Monoclinic InGa7Se8 from first principles

InGa7Se8 was derived from InSe (P-6m2) by replacing 87.5% of the In by Ga in an ordered pattern.

Method
VASP relaxed the cell in r2SCAN+D3(BJ), with PBE PAW potentials (Ga_d, Se, In_d), a 450 eV cutoff, Gaussian smearing of 0.02 eV. That geometry also served for the hybrid HSE06+D3(BJ) (VASP).

Computing times, on virtual CPUs of a shared Intel Xeon server
Method | k-points | One run
r2SCAN+D3(BJ) (VASP) | 6×6×6 | 4 min on 16 CPUs
HSE06+D3(BJ) (VASP) | 3×3×3 | 19 min on 16 CPUs
One run is the wall time to compute the 16-atom cell from scratch, at fixed geometry with those k-points, plus any analysis of its bands, orbitals and charges, which differs between methods.

Properties
Band gap (eV): r2SCAN+D3(BJ) gives 1.27, HSE06+D3(BJ) gives 1.68
Formation energy (eV/atom): r2SCAN+D3(BJ) gives −0.667
Volume per atom (Å³): r2SCAN+D3(BJ) gives 25.06
Harmonic-mean electron mass (m_e): r2SCAN+D3(BJ) gives 0.143

In r2SCAN+D3(BJ) the gap is direct in this ordered cell; the valence edge is mainly Se p. Rev-vdW-DF2 in the program VASP disagrees on the band gap, giving 0.53 eV. SOGGA typically makes a semiconductor's gap 1.2 eV too narrow. SOGGA in the program VASP disagrees on the band gap, giving 0.73 eV.

Stability
At 0 K, the machine-learned potential SevenNet-l3i5+D3(BJ) finds no imaginary vibration in a supercell of 64 atoms. Its r2SCAN+D3(BJ) energy of mixing from InSe and GaSe in the P-6m2 structure is +10 meV/atom.

Structure
The crystal is monoclinic (Cm). Its primitive cell in fractional coordinates:
a, b, c = 3.787, 6.56, 16.584 Å; α, β, γ = 101.46°, 83.44°, 90°
Se 0.1773 0.8263 0.6454
Se 0.6773 0.3249 0.6454
Se 0.3231 0.6781 0.3537
Se 0.8233 0.1792 0.3533
Se 0.5747 0.0774 0.8506
Se 0.0791 0.5988 0.8418
Se 0.9228 0.7473 0.1545
Se 0.4261 0.2316 0.1479
Ga 0.039 0.9531 0.9219
Ga 0.4568 0.5428 0.0863
Ga 0.9628 0.031 0.0745
Ga 0.2128 0.1235 0.5745
Ga 0.7124 0.6238 0.5752
Ga 0.2881 0.0477 0.4239
Ga 0.7877 0.5475 0.4246
In 0.5367 0.4671 0.9266